Relaxed structures: TiFe2C

In TiFe2C, every Ti atom was replaced by Zr or Hf. Each began in the structure of TiFe2C, and the atoms and the lattice relaxed within its symmetry.

ZrFe2C (Fm-3m), held on the lattice of TiFe2C, spin-polarized, relaxed in PBEsol (VASP):
{"group": "Fm-3m", "cell": {"a": 5.324}, "sites": [["C", "4b", 0, 0, 0.5], ["Fe", "8c", 0.25, 0.25, 0.25], ["Zr", "4a", 0, 0, 0]]}
